Hexagonal Rb6MnO4 from first principles

The starting structure is that of Na6MnO4 (P63mc), with Na replaced by Rb.

Method
VASP relaxed the atoms and the lattice in PBE+U, with PBE PAW potentials (O, Mn_pv, Rb_sv), a 520 eV cutoff, Gaussian smearing of 0.05 eV, U = 3.9 eV on Mn d and 3×3×3 k-points along the computed cell's own vectors. r2SCAN was run once at that geometry, with no U, from the same starting spins. The spins are collinear and spin–orbit coupling is left out, so no moment has an orbital part. An atom's moment is the part within a sphere round it, so the atoms' moments needn't add up to the cell's. In a test, such moments on V to Ni lay typically 0.2 to 0.4 μB from measured ordered moments. In a test, a search of spin orders like the one below ended with antiparallel spins for three in four known antiferromagnets, and with parallel ones for seven in eight ferromagnets.

Computing times, on virtual CPUs of a shared Intel Xeon server
Method | k-points | Work | Runs | Total CPU time
PBE+U (VASP) | 3×3×3 | 1 cell of 22 atoms, relaxed | 4 | 56 min
r2SCAN (VASP) | 3×3×3 | 1 cell of 22 atoms, fixed geometry | 1 | 41 min
A total includes any relaxation, mostly from another method's geometry, and further runs for band edges, spin states, other properties or references, whose cells and meshes can differ.

The PBE+U formation energy is against the pure elements, each relaxed by the same method but with no U on Mn. It includes the fitted corrections of Wang et al. (2021) that the Materials Project uses: −0.687 eV for each O and −1.668 eV for each Mn. In a test on known compounds, such values lay typically 0.05 eV per atom from measured enthalpies, and over 0.18 in one case of ten. It doesn't show whether the crystal is stable against other compounds.

Structure
The crystal is hexagonal (P63mc). Its 22-atom cell in POSCAR format:
Rb6MnO4
1.0
9.1566 0 0
-4.5783 7.9298 0
0 0 6.991
O Mn Rb
8 2 12
Direct
0.6667 0.3333 0.946
0.3333 0.6667 0.446
0.2042 0.7958 0.8482
0.4085 0.2042 0.3482
0.7958 0.5915 0.3482
0.2042 0.4085 0.8482
0.5915 0.7958 0.8482
0.7958 0.2042 0.3482
0.6667 0.3333 0.2472
0.3333 0.6667 0.7472
0.5384 0.0769 0.6416
0.4616 0.5384 0.1416
0.9231 0.4616 0.6416
0.5384 0.4616 0.6416
0.0769 0.5384 0.1416
0.4616 0.9231 0.1416
0.1444 0.8556 0.4768
0.2887 0.1444 0.9768
0.8556 0.7113 0.9768
0.8556 0.1444 0.9768
0.7113 0.8556 0.4768
0.1444 0.2887 0.4768

Spin moments in μB, in the same order of atoms:
PBE+U: 0.02 −0.02 −0.02 0.02 0.02 −0.02 −0.02 0.02 4.51 −4.51 0.00 0.00 0.00 0.00 0.00 0.00 0.00 0.00 0.00 0.00 0.00 0.00
r2SCAN: 0.05 −0.05 −0.04 0.04 0.04 −0.04 −0.04 0.04 4.37 −4.37 0.00 0.00 0.00 0.00 0.00 0.00 0.00 0.00 0.00 0.00 0.00 0.00

Results
Property | Method and value
Net spin moment of the 22-atom cell | PBE+U gives 0.00 μB, r2SCAN gives 0.00 μB
Formation energy | PBE+U gives −1.346 eV/atom
Volume | PBE+U gives 23.07 Å³ per atom

In PBE+U the state given has antiparallel spins that cancel, and a gap at the computed k-points. Its spins started with sizes of 5 μB on Mn. The crystal was first relaxed from a start with parallel spins, and one other pattern of signs was then tried at that geometry. That lay 2 meV per atom of Mn below the first state, so it was relaxed in its turn and is the one given. The first had parallel spins, with a net moment of 10.00 μB for this cell. So small a difference leaves the true order open. The relaxation kept the symmetry of the atoms and their starting spins. Any distortions of under 0.02 Å were then averaged out.